Relaxed structures: HfTiN

The amount of Pb in HfTiN was varied, by putting it in place of one Hf atom in cells of 24 and 12 atoms. In each cell the atoms and the lattice relaxed.

Pb substituting for Hf in HfTiN (Cmmm), 12.5% Pb, relaxed in r2SCAN (VASP):
{"group": "Imm2", "cell": {"a": 6.938, "b": 12.619, "c": 7.709}, "sites": [["Hf", "2a", 0, 0, 0.2862], ["Hf", "2a", 0, 0, 0.7044], ["Hf", "2b", 0, 0.5, 0.6951], ["Hf", "4d", 0, 0.2443, 0.7181], ["Hf", "4d", 0, 0.2508, 0.2974], ["N", "2a", 0, 0, 0.9918], ["N", "2b", 0, 0.5, 0.9643], ["N", "4d", 0, 0.1241, 0.4958], ["N", "4d", 0, 0.2509, 0.0083], ["N", "4d", 0, 0.3624, 0.5231], ["Pb", "2b", 0, 0.5, 0.2712], ["Ti", "8e", 0.1991, 0.3761, 0.9925], ["Ti", "8e", 0.1996, 0.127, 0.0079]]}

Pb substituting for Hf in HfTiN (Cmmm), 12.5% Pb, relaxed in PBEsol (VASP):
{"group": "Imm2", "cell": {"a": 6.877, "b": 12.527, "c": 7.671}, "sites": [["Hf", "2a", 0, 0, 0.2947], ["Hf", "2a", 0, 0, 0.7131], ["Hf", "2b", 0, 0.5, 0.3048], ["Hf", "4d", 0, 0.2442, 0.2825], ["Hf", "4d", 0, 0.2507, 0.703], ["N", "2a", 0, 0, 0.0064], ["N", "2b", 0, 0.5, 0.0347], ["N", "4d", 0, 0.1239, 0.5035], ["N", "4d", 0, 0.2507, 0.9925], ["N", "4d", 0, 0.363, 0.4782], ["Pb", "2b", 0, 0.5, 0.7273], ["Ti", "8e", 0.199, 0.376, 0.0067], ["Ti", "8e", 0.1996, 0.1267, 0.9931]]}

Pb substituting for Hf in HfTiN (Cmmm), 25% Pb, relaxed in r2SCAN (VASP):
12
Lattice="-3.6267 4.0983 -3.1237 3.6267 -4.0983 -3.1237 -3.2877 -3.8146 3.1237" pbc="T T T"
Ti -1.42 -0.234 -4.694
N -3.286 -3.763 -3.111
Hf 0.254 -2.369 -3.111
N -0.016 -0.246 -3.111
Hf -3.245 1.856 -3.111
N -3.476 0.332 -1.668
Ti -1.934 -3.601 -1.513
Ti -1.42 -0.234 -1.529
N 0.151 -3.766 -1.431
Hf 0.016 -5.529 0.012
Pb -3.593 -1.663 0.012
Ti -1.934 -3.601 1.538

Pb substituting for Hf in HfTiN (Cmmm), 25% Pb, relaxed in PBEsol (VASP):
12
Lattice="-3.5671 4.0721 -3.1045 3.5671 -4.0721 -3.1045 -3.2609 -3.8143 3.1045" pbc="T T T"
Ti -1.402 -0.208 -4.652
N -3.271 -3.753 -3.092
Hf 0.231 -2.362 -3.092
N -0.014 -0.243 -3.092
Hf -3.219 1.86 -3.092
N -3.43 0.304 -1.654
Ti -1.922 -3.627 -1.509
Ti -1.402 -0.208 -1.532
N 0.137 -3.768 -1.426
Hf 0.012 -5.521 0.012
Pb -3.537 -1.664 0.012
Ti -1.922 -3.627 1.533
